Relaxed structures: Hf2Ta2S5Se3

One point defect at a time was put into Hf2Ta2S5Se3: Se-on-S antisite (site 5 of 5); Se vacancy (site 1 of 3); S-on-Se antisite (site 2 of 3). The perfect cell has 36 atoms. Its lattice was held, and the atoms relaxed.

Hf2Ta2S5Se3 (P3m1), relaxed in rVV10:
{"group": "P3m1", "cell": {"a": 3.59, "c": 24.061}, "sites": [["Hf", "1a", 0, 0, 0.503], ["Hf", "1a", 0, 0, 0.7461], ["S", "1b", "1/3", "2/3", 0.3101], ["S", "1b", "1/3", "2/3", 0.5638], ["S", "1c", "2/3", "1/3", 0.1888], ["S", "1c", "2/3", "1/3", 0.6852], ["S", "1c", "2/3", "1/3", 0.9387], ["Se", "1b", "1/3", "2/3", 0.0673], ["Se", "1b", "1/3", "2/3", 0.8166], ["Se", "1c", "2/3", "1/3", 0.4325], ["Ta", "1a", 0, 0, 0.2496], ["Ta", "1a", 0, 0, 0.9984]]}

A neutral Se-on-S antisite (site 5 of 5) in Hf2Ta2S5Se3 (P3m1), 36-atom cell, relaxed in r2SCAN+D3(BJ):
{"group": "P31m", "cell": {"a": 6.14, "c": 24.062}, "sites": [["Hf", "3c", 0, 0.6667, 0.7463], ["Hf", "3c", 0, 0.6667, 0.5032], ["S", "1a", 0, 0, 0.686], ["S", "1a", 0, 0, 0.9384], ["S", "2b", "1/3", "2/3", 0.1908], ["S", "2b", "1/3", "2/3", 0.686], ["S", "2b", "1/3", "2/3", 0.9385], ["S", "3c", 0, 0.3292, 0.3107], ["S", "3c", 0, 0.3334, 0.5634], ["Se", "1a", 0, 0, 0.1856], ["Se", "1a", 0, 0, 0.4341], ["Se", "2b", "1/3", "2/3", 0.4341], ["Se", "3c", 0, 0.3333, 0.8154], ["Se", "3c", 0, 0.334, 0.0647], ["Ta", "3c", 0, 0.6556, 0.2514], ["Ta", "3c", 0, 0.6672, 0.9973]]}

A neutral Se-on-S antisite (site 5 of 5) in Hf2Ta2S5Se3 (P3m1), 36-atom cell, relaxed in rVV10:
{"group": "P31m", "cell": {"a": 6.217, "c": 24.061}, "sites": [["Hf", "3c", 0, 0.6667, 0.7458], ["Hf", "3c", 0, 0.6667, 0.5036], ["S", "1a", 0, 0, 0.685], ["S", "1a", 0, 0, 0.9373], ["S", "2b", "1/3", "2/3", 0.1899], ["S", "2b", "1/3", "2/3", 0.685], ["S", "2b", "1/3", "2/3", 0.9374], ["S", "3c", 0, 0.3284, 0.3118], ["S", "3c", 0, 0.3334, 0.5644], ["Se", "1a", 0, 0, 0.1848], ["Se", "1a", 0, 0, 0.4332], ["Se", "2b", "1/3", "2/3", 0.4331], ["Se", "3c", 0, 0.3333, 0.8162], ["Se", "3c", 0, 0.3342, 0.0659], ["Ta", "3c", 0, 0.6537, 0.2517], ["Ta", "3c", 0, 0.6675, 0.997]]}

A neutral Se vacancy (site 1 of 3) in Hf2Ta2S5Se3 (P3m1), 36-atom cell, relaxed in r2SCAN+D3(BJ) (doubtful: the cell's symmetry or starting geometry may have kept it from a lower structure):
{"group": "P31m", "cell": {"a": 6.14, "c": 24.062}, "sites": [["Hf", "3c", 0, 0.3335, 0.5023], ["Hf", "3c", 0, 0.3753, 0.7438], ["S", "1a", 0, 0, 0.3092], ["S", "1a", 0, 0, 0.5627], ["S", "2b", "1/3", "2/3", 0.3092], ["S", "2b", "1/3", "2/3", 0.563], ["S", "3c", 0, 0.6663, 0.9398], ["S", "3c", 0, 0.6666, 0.1897], ["S", "3c", 0, 0.6914, 0.6866], ["Se", "1a", 0, 0, 0.0666], ["Se", "2b", "1/3", "2/3", 0.066], ["Se", "2b", "1/3", "2/3", 0.8182], ["Se", "3c", 0, 0.6667, 0.4334], ["Ta", "3c", 0, 0.3309, 0.9989], ["Ta", "3c", 0, 0.3333, 0.2495]]}

A neutral Se vacancy (site 1 of 3) in Hf2Ta2S5Se3 (P3m1), 36-atom cell, relaxed in rVV10 (doubtful: the cell's symmetry or starting geometry may have kept it from a lower structure):
{"group": "P31m", "cell": {"a": 6.217, "c": 24.061}, "sites": [["Hf", "3c", 0, 0.3336, 0.5027], ["Hf", "3c", 0, 0.3745, 0.7437], ["S", "1a", 0, 0, 0.3101], ["S", "1a", 0, 0, 0.5636], ["S", "2b", "1/3", "2/3", 0.3101], ["S", "2b", "1/3", "2/3", 0.564], ["S", "3c", 0, 0.6665, 0.9387], ["S", "3c", 0, 0.6666, 0.1888], ["S", "3c", 0, 0.6905, 0.6857], ["Se", "1a", 0, 0, 0.0678], ["Se", "2b", "1/3", "2/3", 0.0672], ["Se", "2b", "1/3", "2/3", 0.8195], ["Se", "3c", 0, 0.6667, 0.4324], ["Ta", "3c", 0, 0.3311, 0.9986], ["Ta", "3c", 0, 0.3333, 0.2496]]}

A neutral S-on-Se antisite (site 2 of 3) in Hf2Ta2S5Se3 (P3m1), 36-atom cell, relaxed in r2SCAN+D3(BJ):
{"group": "P31m", "cell": {"a": 6.14, "c": 24.062}, "sites": [["Hf", "3c", 0, 0.6667, 0.7462], ["Hf", "3c", 0, 0.6692, 0.5013], ["S", "1a", 0, 0, 0.1902], ["S", "1a", 0, 0, 0.4397], ["S", "1a", 0, 0, 0.6859], ["S", "1a", 0, 0, 0.9398], ["S", "2b", "1/3", "2/3", 0.1902], ["S", "2b", "1/3", "2/3", 0.686], ["S", "2b", "1/3", "2/3", 0.9397], ["S", "3c", 0, 0.3329, 0.3098], ["S", "3c", 0, 0.3353, 0.5619], ["Se", "2b", "1/3", "2/3", 0.4323], ["Se", "3c", 0, 0.3333, 0.0661], ["Se", "3c", 0, 0.3333, 0.8154], ["Ta", "3c", 0, 0.6665, 0.2501], ["Ta", "3c", 0, 0.6665, 0.9987]]}

A neutral S-on-Se antisite (site 2 of 3) in Hf2Ta2S5Se3 (P3m1), 36-atom cell, relaxed in rVV10:
{"group": "P31m", "cell": {"a": 6.217, "c": 24.061}, "sites": [["Hf", "3c", 0, 0.6667, 0.7457], ["Hf", "3c", 0, 0.6693, 0.5015], ["S", "1a", 0, 0, 0.1898], ["S", "1a", 0, 0, 0.4391], ["S", "1a", 0, 0, 0.6848], ["S", "1a", 0, 0, 0.9388], ["S", "2b", "1/3", "2/3", 0.1895], ["S", "2b", "1/3", "2/3", 0.6848], ["S", "2b", "1/3", "2/3", 0.9387], ["S", "3c", 0, 0.3326, 0.3109], ["S", "3c", 0, 0.3354, 0.5627], ["Se", "2b", "1/3", "2/3", 0.4311], ["Se", "3c", 0, 0.3333, 0.0674], ["Se", "3c", 0, 0.3333, 0.8162], ["Ta", "3c", 0, 0.6654, 0.2503], ["Ta", "3c", 0, 0.6665, 0.9984]]}
